Relaxed structures: YSc2InN4

In YSc2InN4, every In atom was replaced by Al or Ga. Each began in the structure of YSc2InN4, and the atoms and the lattice relaxed within its symmetry.

YSc2InN4 (Cm), relaxed in r2SCAN (VASP):
{"group": "Cm", "cell": {"a": 10.827, "b": 3.297, "c": 5.726, "beta": 99.71}, "sites": [["In", "2a", 0.2527, 0, 0.7541], ["N", "2a", 0.1213, 0.5, 0.8899], ["N", "2a", 0.1279, 0, 0.3545], ["N", "2a", 0.3736, 0.5, 0.6283], ["N", "2a", 0.3753, 0, 0.1263], ["Sc", "2a", 0.0005, 0, 0.0041], ["Sc", "2a", 0.248, 0.5, 0.2406], ["Y", "2a", 0.0007, 0.5, 0.5023]]}

YSc2InN4 (Cm), relaxed in PBEsol (VASP):
{"group": "Cm", "cell": {"a": 10.743, "b": 3.277, "c": 5.689, "beta": 99.66}, "sites": [["In", "2a", 0.2525, 0, 0.7538], ["N", "2a", 0.1204, 0.5, 0.8909], ["N", "2a", 0.1276, 0, 0.3528], ["N", "2a", 0.374, 0.5, 0.6272], ["N", "2a", 0.3753, 0, 0.1277], ["Sc", "2a", 0.0008, 0, 0.0047], ["Sc", "2a", 0.2484, 0.5, 0.2403], ["Y", "2a", 0.001, 0.5, 0.5026]]}

YSc2InN4 (Cm), relaxed in SOGGA11 (VASP):
{"group": "Cm", "cell": {"a": 10.824, "b": 3.295, "c": 5.708, "beta": 99.75}, "sites": [["In", "2a", 0.2517, 0, 0.7532], ["N", "2a", 0.1215, 0.5, 0.8885], ["N", "2a", 0.1278, 0, 0.357], ["N", "2a", 0.3741, 0.5, 0.6271], ["N", "2a", 0.3753, 0, 0.1267], ["Sc", "2a", 0.0007, 0, 0.0036], ["Sc", "2a", 0.2486, 0.5, 0.2425], ["Y", "2a", 0.0002, 0.5, 0.5014]]}

YSc2AlN4 (Cm), relaxed in r2SCAN (VASP):
{"group": "Cm", "cell": {"a": 10.518, "b": 3.163, "c": 5.651, "beta": 98.4}, "sites": [["Al", "2a", 0.2613, 0, 0.782], ["N", "2a", 0.1227, 0, 0.3455], ["N", "2a", 0.1361, 0.5, 0.8724], ["N", "2a", 0.3593, 0.5, 0.643], ["N", "2a", 0.3714, 0, 0.107], ["Sc", "2a", 0.0027, 0, 0.0004], ["Sc", "2a", 0.2469, 0.5, 0.2443], ["Y", "2a", 0.4996, 0, 0.5054]]}

YSc2AlN4 (Cm), relaxed in SOGGA11 (VASP):
{"group": "Cm", "cell": {"a": 10.5, "b": 3.166, "c": 5.602, "beta": 98.89}, "sites": [["Al", "2a", 0.2582, 0, 0.773], ["N", "2a", 0.1249, 0, 0.3555], ["N", "2a", 0.1359, 0.5, 0.8724], ["N", "2a", 0.3599, 0.5, 0.642], ["N", "2a", 0.3716, 0, 0.107], ["Sc", "2a", 0.0022, 0, 0], ["Sc", "2a", 0.2479, 0.5, 0.245], ["Y", "2a", 0.4994, 0, 0.5051]]}

YSc2GaN4 (Cm), relaxed in r2SCAN (VASP):
{"group": "Cm", "cell": {"a": 10.548, "b": 3.196, "c": 5.718, "beta": 97.89}, "sites": [["Ga", "2a", 0.2628, 0, 0.7843], ["N", "2a", 0.1206, 0, 0.3371], ["N", "2a", 0.1317, 0.5, 0.8752], ["N", "2a", 0.3618, 0.5, 0.6388], ["N", "2a", 0.3734, 0, 0.116], ["Sc", "2a", 0.0025, 0, 0.0018], ["Sc", "2a", 0.2461, 0.5, 0.2418], ["Y", "2a", 0.0011, 0.5, 0.505]]}

YSc2GaN4 (Cm), relaxed in SOGGA11 (VASP):
{"group": "Cm", "cell": {"a": 10.532, "b": 3.196, "c": 5.67, "beta": 98.34}, "sites": [["Ga", "2a", 0.2596, 0, 0.7766], ["N", "2a", 0.1222, 0, 0.3447], ["N", "2a", 0.1321, 0.5, 0.8752], ["N", "2a", 0.3625, 0.5, 0.6381], ["N", "2a", 0.3736, 0, 0.116], ["Sc", "2a", 0.002, 0, 0.0012], ["Sc", "2a", 0.2473, 0.5, 0.2437], ["Y", "2a", 0.0008, 0.5, 0.5045]]}

YSc2GaN4 (Cm), held on the lattice of YSc2InN4, relaxed in r2SCAN (VASP):
{"group": "Cm", "cell": {"a": 10.828, "b": 3.297, "c": 5.727, "beta": 99.71}, "sites": [["Ga", "2a", 0.2658, 0, 0.779], ["N", "2a", 0.1215, 0, 0.3435], ["N", "2a", 0.1281, 0.5, 0.8806], ["N", "2a", 0.3634, 0.5, 0.6383], ["N", "2a", 0.3716, 0, 0.1147], ["Sc", "2a", 0.0021, 0, 0.001], ["Sc", "2a", 0.2448, 0.5, 0.2396], ["Y", "2a", 0.0027, 0.5, 0.5032]]}

YSc2GaN4 (Cm), held on the lattice of YSc2InN4, relaxed in PBEsol (VASP):
{"group": "Cm", "cell": {"a": 10.743, "b": 3.277, "c": 5.689, "beta": 99.66}, "sites": [["Ga", "2a", 0.2649, 0, 0.7769], ["N", "2a", 0.122, 0, 0.3441], ["N", "2a", 0.1273, 0.5, 0.8817], ["N", "2a", 0.3638, 0.5, 0.6374], ["N", "2a", 0.3719, 0, 0.116], ["Sc", "2a", 0.0024, 0, 0.0015], ["Sc", "2a", 0.2454, 0.5, 0.2391], ["Y", "2a", 0.0023, 0.5, 0.5032]]}

YSc2GaN4 (Cm), held on the lattice of YSc2InN4, relaxed in SOGGA11 (VASP):
{"group": "Cm", "cell": {"a": 10.824, "b": 3.295, "c": 5.708, "beta": 99.76}, "sites": [["Ga", "2a", 0.2617, 0, 0.7738], ["N", "2a", 0.1228, 0, 0.349], ["N", "2a", 0.1297, 0.5, 0.879], ["N", "2a", 0.3641, 0.5, 0.6379], ["N", "2a", 0.3722, 0, 0.1144], ["Sc", "2a", 0.0013, 0, 0.0008], ["Sc", "2a", 0.2461, 0.5, 0.242], ["Y", "2a", 0.002, 0.5, 0.5032]]}
